Relaxed structures: Sc2PbTiO6

Biaxial strain was applied to Sc2PbTiO6 in the (0001) plane. Positive strain is tensile. Indices refer to the conventional cell of the ordered crystal (R3). The atoms and the rest of the lattice relaxed, so that the only stress is the imposed one.

Sc2PbTiO6 (R3), relaxed in PBEsol:
{"group": "R3", "cell": {"a": 5.414, "c": 14.494}, "sites": [["O", "9b", 0.0012, 0.3241, 0.9599], ["O", "9b", 0.1116, 0.7483, 0.7811], ["Pb", "3a", 0, 0, 0.4818], ["Sc", "3a", 0, 0, 0.2218], ["Sc", "3a", 0, 0, 0.7104], ["Ti", "3a", 0, 0, 0.0167]]}

Sc2PbTiO6 (R3), relaxed in r2SCAN+rVV10:
{"group": "R3", "cell": {"a": 5.425, "c": 14.519}, "sites": [["O", "9b", 0.0108, 0.3423, 0.7065], ["O", "9b", 0.03, 0.5862, 0.5523], ["Pb", "3a", 0, 0, 0.5187], ["Sc", "3a", 0, 0, 0.2896], ["Sc", "3a", 0, 0, 0.7781], ["Ti", "3a", 0, 0, 0.9831]]}

Sc2PbTiO6 (R3), +1.2% biaxial strain in the (0001) plane, relaxed in r2SCAN:
{"group": "R3", "cell": {"a": 5.502, "c": 14.431}, "sites": [["O", "9b", 0.0119, 0.3425, 0.7062], ["O", "9b", 0.0318, 0.5898, 0.5526], ["Pb", "3a", 0, 0, 0.5196], ["Sc", "3a", 0, 0, 0.288], ["Sc", "3a", 0, 0, 0.7781], ["Ti", "3a", 0, 0, 0.9841]]}

Sc2PbTiO6 (R3), +1.2% biaxial strain in the (0001) plane, relaxed in PBEsol:
{"group": "R3", "cell": {"a": 5.479, "c": 14.337}, "sites": [["O", "9b", 0.0108, 0.3428, 0.7066], ["O", "9b", 0.0316, 0.5884, 0.5522], ["Pb", "3a", 0, 0, 0.5192], ["Sc", "3a", 0, 0, 0.2881], ["Sc", "3a", 0, 0, 0.7779], ["Ti", "3a", 0, 0, 0.9843]]}

Sc2PbTiO6 (R3), +1.2% biaxial strain in the (0001) plane, relaxed in r2SCAN+rVV10:
{"group": "R3", "cell": {"a": 5.49, "c": 14.365}, "sites": [["O", "9b", 0.0018, 0.3241, 0.9602], ["O", "9b", 0.109, 0.744, 0.781], ["Pb", "3a", 0, 0, 0.4802], ["Sc", "3a", 0, 0, 0.2221], ["Sc", "3a", 0, 0, 0.7118], ["Ti", "3a", 0, 0, 0.0159]]}

Sc2PbTiO6 (R3), +2.4% biaxial strain in the (0001) plane, relaxed in r2SCAN:
{"group": "R3", "cell": {"a": 5.567, "c": 14.289}, "sites": [["O", "9b", 0.0126, 0.3429, 0.7061], ["O", "9b", 0.0333, 0.5926, 0.5526], ["Pb", "3a", 0, 0, 0.5207], ["Sc", "3a", 0, 0, 0.2866], ["Sc", "3a", 0, 0, 0.7779], ["Ti", "3a", 0, 0, 0.9849]]}

Sc2PbTiO6 (R3), +2.4% biaxial strain in the (0001) plane, relaxed in PBEsol:
{"group": "R3", "cell": {"a": 5.544, "c": 14.189}, "sites": [["O", "9b", 0.0113, 0.3431, 0.7065], ["O", "9b", 0.0332, 0.5915, 0.5523], ["Pb", "3a", 0, 0, 0.5203], ["Sc", "3a", 0, 0, 0.2867], ["Sc", "3a", 0, 0, 0.7776], ["Ti", "3a", 0, 0, 0.9851]]}

Sc2PbTiO6 (R3), +2.4% biaxial strain in the (0001) plane, relaxed in r2SCAN+rVV10:
{"group": "R3", "cell": {"a": 5.555, "c": 14.22}, "sites": [["O", "9b", 0.0019, 0.3237, 0.9603], ["O", "9b", 0.1075, 0.741, 0.781], ["Pb", "3a", 0, 0, 0.4792], ["Sc", "3a", 0, 0, 0.2224], ["Sc", "3a", 0, 0, 0.7133], ["Ti", "3a", 0, 0, 0.015]]}

Sc2PbTiO6 (R3), +3.6% biaxial strain in the (0001) plane, relaxed in r2SCAN:
{"group": "R3", "cell": {"a": 5.633, "c": 14.158}, "sites": [["O", "9b", 0.0035, 0.3233, 0.9607], ["O", "9b", 0.1061, 0.7381, 0.7808], ["Pb", "3a", 0, 0, 0.4782], ["Sc", "3a", 0, 0, 0.2222], ["Sc", "3a", 0, 0, 0.7149], ["Ti", "3a", 0, 0, 0.0142]]}

Sc2PbTiO6 (R3), +3.6% biaxial strain in the (0001) plane, relaxed in PBEsol:
{"group": "R3", "cell": {"a": 5.609, "c": 14.052}, "sites": [["O", "9b", 0.0019, 0.3231, 0.9603], ["O", "9b", 0.1068, 0.7389, 0.7811], ["Pb", "3a", 0, 0, 0.4788], ["Sc", "3a", 0, 0, 0.2224], ["Sc", "3a", 0, 0, 0.7148], ["Ti", "3a", 0, 0, 0.0139]]}

Sc2PbTiO6 (R3), +3.6% biaxial strain in the (0001) plane, relaxed in r2SCAN+rVV10:
{"group": "R3", "cell": {"a": 5.62, "c": 14.084}, "sites": [["O", "9b", 0.0022, 0.3233, 0.9604], ["O", "9b", 0.1061, 0.7381, 0.781], ["Pb", "3a", 0, 0, 0.4782], ["Sc", "3a", 0, 0, 0.2225], ["Sc", "3a", 0, 0, 0.7147], ["Ti", "3a", 0, 0, 0.0142]]}

Sc2PbTiO6 (R3), +3.6% biaxial strain in the (0001) plane, other dimensions held, relaxed in r2SCAN:
{"group": "R3", "cell": {"a": 5.633, "c": 14.583}, "sites": [["O", "9b", 0.0074, 0.3236, 0.9616], ["O", "9b", 0.107, 0.7401, 0.7801], ["Pb", "3a", 0, 0, 0.4784], ["Sc", "3a", 0, 0, 0.221], ["Sc", "3a", 0, 0, 0.7144], ["Ti", "3a", 0, 0, 0.0149]]}

Sc2PbTiO6 (R3), +3.6% biaxial strain in the (0001) plane, other dimensions held, relaxed in PBEsol:
{"group": "R3", "cell": {"a": 5.609, "c": 14.494}, "sites": [["O", "9b", 0.0059, 0.3233, 0.9612], ["O", "9b", 0.1078, 0.741, 0.7804], ["Pb", "3a", 0, 0, 0.4794], ["Sc", "3a", 0, 0, 0.221], ["Sc", "3a", 0, 0, 0.7143], ["Ti", "3a", 0, 0, 0.0146]]}

Sc2PbTiO6 (R3), +3.6% biaxial strain in the (0001) plane, other dimensions held, relaxed in r2SCAN+rVV10:
{"group": "R3", "cell": {"a": 5.62, "c": 14.519}, "sites": [["O", "9b", 0.0063, 0.3238, 0.9614], ["O", "9b", 0.1071, 0.7402, 0.7803], ["Pb", "3a", 0, 0, 0.4785], ["Sc", "3a", 0, 0, 0.2213], ["Sc", "3a", 0, 0, 0.714], ["Ti", "3a", 0, 0, 0.015]]}
